Relaxed structures: MnRuZn4

In MnRuZn4, every Ru atom was replaced by Fe, Co or Ir. Each began in the structure of MnRuZn4, and the atoms and the lattice relaxed within its symmetry.

MnRuZn4 (Immm), spin-polarized, not the ground state, relaxed in PBEsol:
{"group": "Immm", "cell": {"a": 4.169, "b": 5.339, "c": 7.178}, "sites": [["Mn", "2a", 0, 0, 0], ["Ru", "2d", 0, 0.5, 0], ["Zn", "8l", 0, 0.2482, 0.3335]]}

MnRuZn4 (Immm), spin-polarized, not the ground state, relaxed in HSE06:
{"group": "Immm", "cell": {"a": 4.227, "b": 5.409, "c": 7.459}, "sites": [["Mn", "2a", 0, 0, 0], ["Ru", "2d", 0, 0.5, 0], ["Zn", "8l", 0, 0.2432, 0.3345]]}

MnRuZn4 (Immm), spin-polarized, not the ground state, relaxed in HSE12:
{"group": "Immm", "cell": {"a": 4.225, "b": 5.41, "c": 7.469}, "sites": [["Mn", "2a", 0, 0, 0], ["Ru", "2d", 0, 0.5, 0], ["Zn", "8l", 0, 0.2426, 0.3346]]}

MnFeZn4 (Immm), spin-polarized, relaxed in HSE06:
{"group": "Immm", "cell": {"a": 4.252, "b": 5.451, "c": 7.559}, "sites": [["Fe", "2d", 0, 0.5, 0], ["Mn", "2a", 0, 0, 0], ["Zn", "8l", 0, 0.2448, 0.3353]]}

MnFeZn4 (Immm), spin-polarized, relaxed in HSE12:
{"group": "Immm", "cell": {"a": 4.259, "b": 5.47, "c": 7.599}, "sites": [["Fe", "2d", 0, 0.5, 0], ["Mn", "2a", 0, 0, 0], ["Zn", "8l", 0, 0.2443, 0.3356]]}

MnCoZn4 (Immm), spin-polarized, relaxed in PBEsol:
{"group": "Immm", "cell": {"a": 4.157, "b": 5.164, "c": 7.117}, "sites": [["Co", "2d", 0, 0.5, 0], ["Mn", "2a", 0, 0, 0], ["Zn", "8l", 0, 0.2481, 0.3335]]}

MnCoZn4 (Immm), spin-polarized, relaxed in HSE06:
{"group": "Immm", "cell": {"a": 4.347, "b": 5.371, "c": 7.355}, "sites": [["Co", "2d", 0, 0.5, 0], ["Mn", "2a", 0, 0, 0], ["Zn", "8l", 0, 0.2496, 0.3319]]}

MnCoZn4 (Immm), spin-polarized, relaxed in HSE12:
{"group": "Immm", "cell": {"a": 4.372, "b": 5.396, "c": 7.37}, "sites": [["Co", "2d", 0, 0.5, 0], ["Mn", "2a", 0, 0, 0], ["Zn", "8l", 0, 0.2503, 0.3315]]}

MnIrZn4 (Immm), spin-polarized, not the ground state, relaxed in PBEsol:
{"group": "Immm", "cell": {"a": 4.215, "b": 5.294, "c": 7.195}, "sites": [["Ir", "2d", 0, 0.5, 0], ["Mn", "2a", 0, 0, 0], ["Zn", "8l", 0, 0.2498, 0.3337]]}

MnIrZn4 (Immm), spin-polarized, not the ground state, relaxed in HSE06:
{"group": "Immm", "cell": {"a": 4.296, "b": 5.378, "c": 7.36}, "sites": [["Ir", "2d", 0, 0.5, 0], ["Mn", "2a", 0, 0, 0], ["Zn", "8l", 0, 0.2491, 0.335]]}

MnIrZn4 (Immm), spin-polarized, not the ground state, relaxed in HSE12:
{"group": "Immm", "cell": {"a": 4.296, "b": 5.379, "c": 7.369}, "sites": [["Ir", "2d", 0, 0.5, 0], ["Mn", "2a", 0, 0, 0], ["Zn", "8l", 0, 0.2488, 0.3352]]}

MnCoZn4 (Immm), held on the lattice of MnRuZn4, spin-polarized, relaxed in r2SCAN:
{"group": "Immm", "cell": {"a": 4.193, "b": 5.381, "c": 7.297}, "sites": [["Co", "2d", 0, 0.5, 0], ["Mn", "2a", 0, 0, 0], ["Zn", "8l", 0, 0.2461, 0.334]]}

MnCoZn4 (Immm), held on the lattice of MnRuZn4, spin-polarized, relaxed in PBEsol:
{"group": "Immm", "cell": {"a": 4.169, "b": 5.339, "c": 7.178}, "sites": [["Co", "2d", 0, 0.5, 0], ["Mn", "2a", 0, 0, 0], ["Zn", "8l", 0, 0.2473, 0.3339]]}

MnCoZn4 (Immm), held on the lattice of MnRuZn4, spin-polarized, relaxed in HSE06:
{"group": "Immm", "cell": {"a": 4.225, "b": 5.411, "c": 7.46}, "sites": [["Co", "2d", 0, 0.5, 0], ["Mn", "2a", 0, 0, 0], ["Zn", "8l", 0, 0.2473, 0.334]]}

MnCoZn4 (Immm), held on the lattice of MnRuZn4, spin-polarized, relaxed in HSE12:
{"group": "Immm", "cell": {"a": 4.225, "b": 5.409, "c": 7.47}, "sites": [["Co", "2d", 0, 0.5, 0], ["Mn", "2a", 0, 0, 0], ["Zn", "8l", 0, 0.2478, 0.3338]]}
